Trigonal LuTaO4 from first principles

The starting structure is that of CeO2 (Fm-3m), with Ce replaced by equal parts of Lu and Ta in one ordered arrangement.

Structure relaxed by PBE in the program VASP. Also run on that structure: the hybrid PBE0@PBE (GPAW). Relaxed separately: the machine-learned potential PET-OMat-S+D3(BJ) and r2SCAN (VASP).

Computing times, on virtual CPUs of a shared server
Method | k-points | One run
PBE (VASP) | 8×8×8 | not given
r2SCAN (VASP) | 8×8×8 | not given
PBE0@PBE (GPAW) | 4×4×4 | 7.9 min on 2 CPUs
PET-OMat-S+D3(BJ) | n/a | under 1 s on 1 CPU
One run is the wall time to compute the 6-atom cell from scratch, at fixed geometry with those k-points, plus any analysis of its bands, orbitals and charges, which differs between methods.

A machine-learned potential finds that this structure, once disturbed, distorts and gains at least 41 meV per atom.

The crystal is trigonal (R-3m). Its primitive cell in POSCAR format:
LuTaO4
1.0
1.8321 3.1732 0
-1.8321 3.1732 0
0 -2.1155 5.8142
O Lu Ta
4 1 1
Direct
0.3614 0.3614 0.0843
0.1153 0.1153 0.3459
0.8847 0.8847 0.6541
0.6386 0.6386 0.9157
0.5 0.5 0.5
0 0 0

Lu has 8 O at 2.30 to 2.42 Å; Ta has 8 O at 2.01 to 2.17 Å.

Property | Method and value
Band gap (eV) | PBE gives 2.62, PBE0@PBE gives 5.28, r2SCAN gives 3.10
Formation energy (eV/atom) | PBE gives −3.084
Volume per atom (Å³) | PBE gives 11.27, PET-OMat-S+D3(BJ) gives 10.87, r2SCAN gives 11.02
Bulk modulus (GPa) | PET-OMat-S+D3(BJ) gives 241
Highest TO phonon at Γ (cm⁻¹) | PBE gives 690, PET-OMat-S+D3(BJ) gives 711, r2SCAN gives 720

In PBE the gap is indirect; the valence edge is mainly O p; the conduction edge is mainly Ta d.

A sample of this composition has been made, with a cell that fits P2/c (Dias et al., 2016).

At 0 K, PBE finds it unstable, with imaginary vibration at the zone centre (down to 67i cm⁻¹).